Relaxed structures: NbW3Se8

In NbW3Se8, one W atom in 6 (site 1 of 2) was replaced by Fe or Sb. All runs used one cell of 24 atoms, in which the atoms and the lattice relaxed.

NbW3Se8 (Imm2), relaxed in r2SCAN+rVV10:
{"group": "Imm2", "cell": {"a": 3.343, "b": 26.019, "c": 5.789}, "sites": [["Nb", "2b", 0, 0.5, 0.3234], ["Se", "4d", 0, 0.0658, 0.6634], ["Se", "4d", 0, 0.1866, 0.3333], ["Se", "4d", 0, 0.3134, 0.3333], ["Se", "4d", 0, 0.4371, 0.6703], ["W", "2a", 0, 0, 0.343], ["W", "4d", 0, 0.25, 0.6666]]}

NbW3Se8 (Imm2), relaxed in rVV10:
{"group": "Imm2", "cell": {"a": 3.392, "b": 26.135, "c": 5.875}, "sites": [["Nb", "2b", 0, 0.5, 0.3243], ["Se", "4d", 0, 0.0665, 0.6637], ["Se", "4d", 0, 0.1857, 0.3331], ["Se", "4d", 0, 0.3143, 0.3332], ["Se", "4d", 0, 0.4361, 0.6701], ["W", "2a", 0, 0, 0.3423], ["W", "4d", 0, 0.25, 0.6665]]}

Fe substituting for W (site 1 of 2) in NbW3Se8 (Imm2), 1 in 6, relaxed in r2SCAN+rVV10:
24
Lattice="3.3204 0 5.7458 3.3204 0 -5.7458 1.6602 13.0913 -2.8729" pbc="T T T"
Se 4.98 11.427 -4.868
W 4.981 6.547 -4.797
Fe 3.32 0 -3.79
Se 3.319 4.893 -3.842
Se 3.323 8.208 -3.837
Se 3.32 1.664 -1.995
W 3.321 6.544 -1.924
W 6.641 6.539 -1.925
Se 3.259 11.48 -1.846
Se 6.702 11.48 -1.846
Nb 1.682 0 -0.955
Nb 4.958 0 -0.955
Se 1.663 4.883 -0.964
Se 4.979 4.886 -0.963
Se 1.659 8.198 -0.969
Se 4.982 8.205 -0.972
W 4.981 6.552 0.948
Se 4.98 11.397 0.93
Se 1.598 1.611 1.027
Se 5.042 1.611 1.027
W 3.32 0 1.922
Se 3.322 4.887 1.901
Se 3.319 8.206 1.91
Se 3.32 1.695 3.803

Fe substituting for W (site 1 of 2) in NbW3Se8 (Imm2), 1 in 6, relaxed in rVV10:
24
Lattice="3.3723 0 5.8325 3.3722 0 -5.8324 1.6861 13.1283 -2.9162" pbc="T T T"
W 5.058 6.566 -4.87
Se 5.058 11.436 -4.935
Se 3.371 4.88 -3.902
Se 3.375 8.259 -3.895
Fe 3.372 0 -3.847
Se 3.372 1.693 -2.019
W 3.372 6.562 -1.954
W 6.745 6.557 -1.954
Se 3.313 11.487 -1.877
Se 6.804 11.487 -1.877
Nb 1.704 0 -0.972
Nb 5.04 0 -0.972
Se 1.689 4.869 -0.979
Se 5.056 4.872 -0.978
Se 1.685 8.248 -0.985
Se 5.06 8.255 -0.989
Se 5.058 11.401 0.949
Se 1.627 1.641 1.039
Se 5.118 1.641 1.039
W 5.058 6.571 0.962
Se 3.374 4.873 1.928
Se 3.37 8.256 1.939
W 3.372 0 1.957
Se 3.372 1.727 3.865

Sb substituting for W (site 1 of 2) in NbW3Se8 (Imm2), 1 in 6, relaxed in r2SCAN+rVV10:
24
Lattice="3.4223 0 5.8947 3.4221 0 -5.8946 1.711 13.0359 -2.9473" pbc="T T T"
W 5.133 6.519 -4.918
Se 5.133 11.274 -4.792
Sb 3.421 0 -3.884
Se 3.423 4.891 -3.939
Se 3.42 8.144 -3.937
W 3.422 6.516 -1.971
W 6.844 6.519 -1.971
Se 3.534 11.32 -1.997
Se 6.732 11.319 -1.997
Se 3.422 1.762 -1.845
Se 1.709 4.892 -0.99
Se 5.135 4.891 -0.991
Se 1.712 8.145 -0.991
Se 5.133 8.144 -0.99
Nb 1.784 0 -0.942
Nb 5.061 0 -0.942
Se 5.134 11.419 0.945
Se 1.823 1.716 0.951
Se 5.021 1.717 0.95
W 5.133 6.517 0.976
W 3.422 0 1.895
Se 3.422 4.892 1.957
Se 3.424 8.145 1.956
Se 3.422 1.617 3.892

Sb substituting for W (site 1 of 2) in NbW3Se8 (Imm2), 1 in 6, relaxed in rVV10:
24
Lattice="3.4796 0 5.9939 3.4801 0 -5.9942 1.7401 13.0537 -2.9971" pbc="T T T"
W 5.224 6.53 -4.999
Se 5.216 11.26 -4.867
Sb 3.477 0 -3.952
Se 3.485 4.87 -4.004
Se 3.481 8.18 -4.002
W 3.484 6.524 -2.002
W 6.963 6.53 -2.003
Se 3.598 11.304 -2.039
Se 6.835 11.304 -2.039
Se 3.476 1.793 -1.87
Nb 1.809 0 -0.96
Nb 5.143 0 -0.961
Se 1.741 4.874 -1.005
Se 5.227 4.87 -1.007
Se 1.745 8.184 -1.007
Se 5.222 8.18 -1.004
Se 1.858 1.75 0.958
Se 5.095 1.75 0.958
W 5.223 6.524 0.994
Se 5.216 11.411 0.961
W 3.476 0 1.926
Se 3.482 4.874 1.993
Se 3.487 8.183 1.99
Se 3.476 1.643 3.958
